Monoclinic Rb2ThAu2Te4 from first principles

This crystal was built from K2ThAu2Te4 (C2/m) by replacing K by Rb.

Method
PBEsol: plane-wave DFT (our DFT code), gave the structure
HSE06: hybrid DFT (our DFT code), at the PBEsol geometry
PET-MAD-S 1.6: machine-learned potential, relaxed for itself
r2SCAN: meta-GGA DFT (our DFT code), relaxed for itself

Computing times, on virtual CPUs of a shared AMD EPYC server
Method | k-points | One run
PBEsol (our DFT code) | 6×4×6 | 71 s on 1 CPU
r2SCAN (our DFT code) | 6×4×6 | 80 s on 1 CPU
MS0 (VASP) | 6×4×6 | not given
HSE06 (our DFT code) | 3×2×3 | 86 s on 1 CPU
r2SCAN50 (our DFT code) | 3×2×3 | 2.1 min on 2 CPUs
PET-MAD-S 1.6 | n/a | under 1 s on 1 CPU
One run is the wall time to compute the 9-atom cell from scratch, at fixed geometry with those k-points, plus any analysis of its bands, orbitals and charges, which differs between methods.

Spin-orbit coupling is left out of the properties listed below, though the crystal holds Te and Th.

Properties
Property | PBEsol | HSE06 | PET-MAD-S 1.6 | r2SCAN
Band gap (eV) | 0.79 | 1.31 | n/a | 1.19
Formation energy (eV/atom) | −0.842 | n/a | −1.060 | −1.038
Volume per atom (Å³) | 34.47 | n/a | 36.95 | 36.63
Bulk modulus (GPa) | 18 | n/a | 18 | 19
Harmonic-mean electron mass (m_e) | 0.476 | n/a | n/a | 0.570
Harmonic-mean hole mass (m_e) | n/a | n/a | n/a | 0.39
Shear modulus (GPa) | 8 | n/a | 7 | 7
Debye temperature from elasticity (K) | 111 | n/a | 106 | 107

In PBEsol the gap is nearly direct; the conduction edge is mainly Th d. r2SCAN50 typically makes a semiconductor's gap 2.2 eV too wide. The hybrid r2SCAN50 in our DFT code disagrees on the band gap, giving 3.32 eV.

Stability
At 0 K, PBEsol finds no imaginary vibration at the zone centre.

Structure
The crystal is monoclinic, C2/m (No. 12), with a = 17.892 Å, b = 4.570 Å, c = 8.180 Å, β = 111.9°. Its sites are Rb 4i (0.1432, 0, 0.600); Te 4i (0.1938, 0, 0.142), 4i (0.4887, 0, 0.255); Au 4i (0.6315, 0, 0.209); Th 2a (0, 0, 0).